Relaxed structures: GaAlB2N4

Biaxial strain was applied to GaAlB2N4 in the (100) plane. Positive strain is tensile. Indices refer to the conventional cell of the ordered crystal (Cm). The atoms and the rest of the lattice relaxed, so that the only stress is the imposed one.

GaAlB2N4 (Cm), relaxed in r2SCAN (VASP):
{"group": "Cm", "cell": {"a": 10.544, "b": 2.835, "c": 5.016, "beta": 117.62}, "sites": [["Al", "2a", 0.4936, 0, 0.8247], ["B", "2a", 0.0066, 0, 0.3421], ["B", "2a", 0.2473, 0.5, 0.3976], ["Ga", "2a", 0.2563, 0, 0.9261], ["N", "2a", 0.1861, 0, 0.4949], ["N", "2a", 0.1871, 0.5, 0.0587], ["N", "2a", 0.4256, 0.5, 0.5616], ["N", "2a", 0.4574, 0, 0.1543]]}

GaAlB2N4 (Cm), relaxed in r2SCAN+D3(BJ) (VASP):
{"group": "Cm", "cell": {"a": 10.515, "b": 2.827, "c": 5.004, "beta": 117.59}, "sites": [["Al", "2a", 0.4936, 0, 0.8247], ["B", "2a", 0.0066, 0, 0.3422], ["B", "2a", 0.2473, 0.5, 0.3978], ["Ga", "2a", 0.2564, 0, 0.9258], ["N", "2a", 0.1861, 0, 0.4949], ["N", "2a", 0.1871, 0.5, 0.0587], ["N", "2a", 0.4254, 0.5, 0.5614], ["N", "2a", 0.4575, 0, 0.1545]]}

GaAlB2N4 (Cm), -1% biaxial strain in the (100) plane, relaxed in r2SCAN (VASP):
{"group": "Cm", "cell": {"a": 10.551, "b": 2.807, "c": 4.965, "beta": 117.16}, "sites": [["Al", "2a", 0.495, 0, 0.825], ["B", "2a", 0.0057, 0, 0.3422], ["B", "2a", 0.2462, 0.5, 0.3979], ["Ga", "2a", 0.2579, 0, 0.9264], ["N", "2a", 0.1857, 0, 0.4947], ["N", "2a", 0.1871, 0.5, 0.0582], ["N", "2a", 0.4248, 0.5, 0.5612], ["N", "2a", 0.4576, 0, 0.1544]]}

GaAlB2N4 (Cm), -1% biaxial strain in the (100) plane, relaxed in PBEsol (VASP):
{"group": "Cm", "cell": {"a": 10.516, "b": 2.798, "c": 4.965, "beta": 116.99}, "sites": [["Al", "2a", 0.4949, 0, 0.8248], ["B", "2a", 0.0056, 0, 0.3424], ["B", "2a", 0.2464, 0.5, 0.399], ["Ga", "2a", 0.2582, 0, 0.9258], ["N", "2a", 0.1856, 0, 0.4943], ["N", "2a", 0.1875, 0.5, 0.059], ["N", "2a", 0.4237, 0.5, 0.5583], ["N", "2a", 0.4581, 0, 0.1564]]}

GaAlB2N4 (Cm), -1% biaxial strain in the (100) plane, relaxed in r2SCAN+D3(BJ) (VASP):
{"group": "Cm", "cell": {"a": 10.521, "b": 2.798, "c": 4.954, "beta": 117.13}, "sites": [["Al", "2a", 0.495, 0, 0.825], ["B", "2a", 0.0058, 0, 0.3423], ["B", "2a", 0.2462, 0.5, 0.3981], ["Ga", "2a", 0.258, 0, 0.9261], ["N", "2a", 0.1856, 0, 0.4946], ["N", "2a", 0.187, 0.5, 0.0582], ["N", "2a", 0.4247, 0.5, 0.561], ["N", "2a", 0.4578, 0, 0.1547]]}

GaAlB2N4 (Cm), -2% biaxial strain in the (100) plane, relaxed in r2SCAN (VASP):
{"group": "Cm", "cell": {"a": 10.56, "b": 2.779, "c": 4.915, "beta": 116.69}, "sites": [["Al", "2a", 0.4964, 0, 0.8253], ["B", "2a", 0.0048, 0, 0.3423], ["B", "2a", 0.245, 0.5, 0.3981], ["Ga", "2a", 0.2595, 0, 0.9268], ["N", "2a", 0.1852, 0, 0.4945], ["N", "2a", 0.187, 0.5, 0.0576], ["N", "2a", 0.4241, 0.5, 0.5608], ["N", "2a", 0.4579, 0, 0.1545]]}

GaAlB2N4 (Cm), -2% biaxial strain in the (100) plane, relaxed in PBEsol (VASP):
{"group": "Cm", "cell": {"a": 10.524, "b": 2.77, "c": 4.915, "beta": 116.51}, "sites": [["Al", "2a", 0.4964, 0, 0.825], ["B", "2a", 0.0049, 0, 0.3425], ["B", "2a", 0.2453, 0.5, 0.3993], ["Ga", "2a", 0.2599, 0, 0.9261], ["N", "2a", 0.185, 0, 0.4942], ["N", "2a", 0.1875, 0.5, 0.0585], ["N", "2a", 0.4227, 0.5, 0.558], ["N", "2a", 0.4583, 0, 0.1564]]}

GaAlB2N4 (Cm), -2% biaxial strain in the (100) plane, relaxed in r2SCAN+D3(BJ) (VASP):
{"group": "Cm", "cell": {"a": 10.529, "b": 2.77, "c": 4.904, "beta": 116.67}, "sites": [["Al", "2a", 0.4964, 0, 0.8252], ["B", "2a", 0.005, 0, 0.3423], ["B", "2a", 0.2451, 0.5, 0.3984], ["Ga", "2a", 0.2596, 0, 0.9266], ["N", "2a", 0.1852, 0, 0.4945], ["N", "2a", 0.1869, 0.5, 0.0576], ["N", "2a", 0.4238, 0.5, 0.5605], ["N", "2a", 0.458, 0, 0.1547]]}

GaAlB2N4 (Cm), -3% biaxial strain in the (100) plane, relaxed in r2SCAN (VASP):
{"group": "Cm", "cell": {"a": 10.57, "b": 2.75, "c": 4.865, "beta": 116.2}, "sites": [["Al", "2a", 0.4979, 0, 0.8255], ["B", "2a", 0.004, 0, 0.3424], ["B", "2a", 0.2437, 0.5, 0.3982], ["Ga", "2a", 0.2613, 0, 0.9272], ["N", "2a", 0.1847, 0, 0.4945], ["N", "2a", 0.187, 0.5, 0.057], ["N", "2a", 0.4232, 0.5, 0.5606], ["N", "2a", 0.4582, 0, 0.1547]]}

GaAlB2N4 (Cm), -3% biaxial strain in the (100) plane, relaxed in PBEsol (VASP):
{"group": "Cm", "cell": {"a": 10.532, "b": 2.742, "c": 4.865, "beta": 116.02}, "sites": [["Al", "2a", 0.4979, 0, 0.825], ["B", "2a", 0.0044, 0, 0.3427], ["B", "2a", 0.2443, 0.5, 0.3995], ["Ga", "2a", 0.2617, 0, 0.9266], ["N", "2a", 0.1842, 0, 0.4941], ["N", "2a", 0.1875, 0.5, 0.0578], ["N", "2a", 0.4214, 0.5, 0.5577], ["N", "2a", 0.4587, 0, 0.1565]]}

GaAlB2N4 (Cm), -3% biaxial strain in the (100) plane, relaxed in r2SCAN+D3(BJ) (VASP):
{"group": "Cm", "cell": {"a": 10.54, "b": 2.742, "c": 4.854, "beta": 116.18}, "sites": [["Al", "2a", 0.4979, 0, 0.8252], ["B", "2a", 0.0042, 0, 0.3425], ["B", "2a", 0.2438, 0.5, 0.3985], ["Ga", "2a", 0.2614, 0, 0.9273], ["N", "2a", 0.1846, 0, 0.4945], ["N", "2a", 0.1869, 0.5, 0.057], ["N", "2a", 0.4229, 0.5, 0.5602], ["N", "2a", 0.4583, 0, 0.1548]]}

GaAlB2N4 (Cm), -3% biaxial strain in the (100) plane, other dimensions held, relaxed in r2SCAN (VASP):
{"group": "Cm", "cell": {"a": 10.477, "b": 2.75, "c": 4.865, "beta": 116.92}, "sites": [["Al", "2a", 0.4961, 0, 0.825], ["B", "2a", 0.0055, 0, 0.3429], ["B", "2a", 0.2453, 0.5, 0.399], ["Ga", "2a", 0.2599, 0, 0.9269], ["N", "2a", 0.1851, 0, 0.4943], ["N", "2a", 0.1866, 0.5, 0.0568], ["N", "2a", 0.4231, 0.5, 0.5597], ["N", "2a", 0.4584, 0, 0.1555]]}

GaAlB2N4 (Cm), -3% biaxial strain in the (100) plane, other dimensions held, relaxed in PBEsol (VASP):
{"group": "Cm", "cell": {"a": 10.444, "b": 2.742, "c": 4.864, "beta": 116.75}, "sites": [["Al", "2a", 0.496, 0, 0.8247], ["B", "2a", 0.0056, 0, 0.3433], ["B", "2a", 0.2455, 0.5, 0.4], ["Ga", "2a", 0.2603, 0, 0.9262], ["N", "2a", 0.1849, 0, 0.4939], ["N", "2a", 0.1871, 0.5, 0.0576], ["N", "2a", 0.4218, 0.5, 0.5569], ["N", "2a", 0.4588, 0, 0.1573]]}

GaAlB2N4 (Cm), -3% biaxial strain in the (100) plane, other dimensions held, relaxed in r2SCAN+D3(BJ) (VASP):
{"group": "Cm", "cell": {"a": 10.448, "b": 2.742, "c": 4.854, "beta": 116.89}, "sites": [["Al", "2a", 0.496, 0, 0.8248], ["B", "2a", 0.0056, 0, 0.3429], ["B", "2a", 0.2453, 0.5, 0.3992], ["Ga", "2a", 0.2599, 0, 0.9268], ["N", "2a", 0.1851, 0, 0.4943], ["N", "2a", 0.1865, 0.5, 0.0568], ["N", "2a", 0.4229, 0.5, 0.5593], ["N", "2a", 0.4585, 0, 0.1557]]}
